MgB2S4 (I4/m)

The starting structure is a calculated one from the Alexandria database (agm003451588).

We optimised the atoms and lattice with plane-wave r2SCAN in our DFT code, keeping the symmetry. We then ran the hybrid HSE06 (VASP) on the result. For comparison we relaxed it with PBEsol (our DFT code).

Computing times, on virtual CPUs of a shared AMD EPYC server
Method | k-points | One run
r2SCAN (our DFT code) | 6×6×6 | 17 s on 1 CPU
PBEsol (our DFT code) | 6×6×6 | 18 s on 1 CPU
M11-L (VASP) | 6×6×6 | not given
r2SCAN+D3(BJ)-ATM (our DFT code) | 6×6×6 | 9.8 s on 1 CPU
HSE06 (VASP) | 3×3×3 | not given
B3LYP+SOC (our DFT code) | 3×3×3 | 1.8 min on 1 CPU
One run is the wall time to compute the 7-atom cell from scratch, at fixed geometry with those k-points, plus any analysis of its bands, orbitals and charges, which differs between methods.

The formation energy's elemental references include the S8 molecule.

The crystal is tetragonal (I4/m). Its primitive cell in JSON:
{"lattice_angstrom": [[-3.431, 3.431, 2.5966], [3.431, -3.431, 2.5966], [3.431, 3.431, -2.5966]], "species": ["B", "B", "Mg", "S", "S", "S", "S"], "fractional": [[0.75, 0.25, 0.5], [0.25, 0.75, 0.5], [0.0, 0.0, 0.0], [0.1397, 0.3453, 0.4851], [0.8603, 0.6547, 0.5149], [0.6547, 0.1397, 0.7944], [0.3453, 0.8603, 0.2056]]}

Mg has 4 S at 2.56 Å; B has 4 S at 1.93 Å.

At 0 K, r2SCAN finds no imaginary vibration at the zone centre, though the machine-learned potential PET-OMat-S+D3(BJ) finds a vibration that is very soft or unstable.

Property | r2SCAN | HSE06 | PBEsol
Band gap (eV) | 2.45 | 3.17 | 1.98
Formation energy (eV/atom) | −0.753 | n/a | −0.674
Volume per atom (Å³) | 17.47 | n/a | 16.80
Mean static permittivity | 9.4 | n/a | 14.3
Bulk modulus (GPa) | n/a | n/a | 40
Harmonic-mean electron mass (m_e) | 0.608 | n/a | 0.600

In r2SCAN the gap is indirect; the valence edge is mainly S p. The cohesive energies that follow leave out zero-point motion and spin-orbit coupling. Auxiliary-field quantum Monte Carlo (AFQMC, in our DFT code with VASP) gives a cohesive energy of 4.44 ± 0.05 eV/atom at the r2SCAN geometry, while PBEsol gives 4.74, r2SCAN gives 4.42, Hartree-Fock gives 2.87 and the RPA on Hartree-Fock's orbitals gives 4.13.